Relaxed structures: SrFeO3

Biaxial strain was applied to SrFeO3 in the (001) plane. Positive strain is tensile. The atoms and the rest of the lattice relaxed, so that the only stress is the imposed one.

SrFeO3 (Pm-3m), -1% biaxial strain in the (001) plane, spin-polarized, relaxed in r2SCAN (VASP):
{"group": "P4/mmm", "cell": {"a": 3.796, "c": 3.865}, "sites": [["Fe", "1d", 0.5, 0.5, 0.5], ["O", "1c", 0.5, 0.5, 0], ["O", "2e", 0, 0.5, 0.5], ["Sr", "1a", 0, 0, 0]]}

SrFeO3 (Pm-3m), -1% biaxial strain in the (001) plane, spin-polarized, relaxed in PBEsol (VASP):
{"group": "P4/mmm", "cell": {"a": 3.757, "c": 3.824}, "sites": [["Fe", "1d", 0.5, 0.5, 0.5], ["O", "1c", 0.5, 0.5, 0], ["O", "2e", 0, 0.5, 0.5], ["Sr", "1a", 0, 0, 0]]}

SrFeO3 (Pm-3m), +1% biaxial strain in the (001) plane, spin-polarized, relaxed in r2SCAN (VASP):
{"group": "P4/mmm", "cell": {"a": 3.872, "c": 3.804}, "sites": [["Fe", "1d", 0.5, 0.5, 0.5], ["O", "1c", 0.5, 0.5, 0], ["O", "2e", 0, 0.5, 0.5], ["Sr", "1a", 0, 0, 0]]}

SrFeO3 (Pm-3m), +1% biaxial strain in the (001) plane, spin-polarized, relaxed in PBEsol (VASP):
{"group": "P4/mmm", "cell": {"a": 3.833, "c": 3.767}, "sites": [["Fe", "1d", 0.5, 0.5, 0.5], ["O", "1c", 0.5, 0.5, 0], ["O", "2e", 0, 0.5, 0.5], ["Sr", "1a", 0, 0, 0]]}

SrFeO3 (Pm-3m), +2% biaxial strain in the (001) plane, spin-polarized, relaxed in r2SCAN (VASP):
{"group": "P4/mmm", "cell": {"a": 3.911, "c": 3.778}, "sites": [["Fe", "1d", 0.5, 0.5, 0.5], ["O", "1c", 0.5, 0.5, 0], ["O", "2e", 0, 0.5, 0.5], ["Sr", "1a", 0, 0, 0]]}

SrFeO3 (Pm-3m), +2% biaxial strain in the (001) plane, spin-polarized, relaxed in PBEsol (VASP):
{"group": "P4/mmm", "cell": {"a": 3.871, "c": 3.742}, "sites": [["Fe", "1d", 0.5, 0.5, 0.5], ["O", "1c", 0.5, 0.5, 0], ["O", "2e", 0, 0.5, 0.5], ["Sr", "1a", 0, 0, 0]]}

SrFeO3 (Pm-3m), +2% biaxial strain in the (001) plane, other dimensions held, spin-polarized, relaxed in r2SCAN (VASP):
{"group": "P4/mmm", "cell": {"a": 3.911, "c": 3.834}, "sites": [["Fe", "1d", 0.5, 0.5, 0.5], ["O", "1c", 0.5, 0.5, 0], ["O", "2e", 0, 0.5, 0.5], ["Sr", "1a", 0, 0, 0]]}

SrFeO3 (Pm-3m), +2% biaxial strain in the (001) plane, other dimensions held, spin-polarized, relaxed in PBEsol (VASP):
{"group": "P4/mmm", "cell": {"a": 3.871, "c": 3.795}, "sites": [["Fe", "1d", 0.5, 0.5, 0.5], ["O", "1c", 0.5, 0.5, 0], ["O", "2e", 0, 0.5, 0.5], ["Sr", "1a", 0, 0, 0]]}
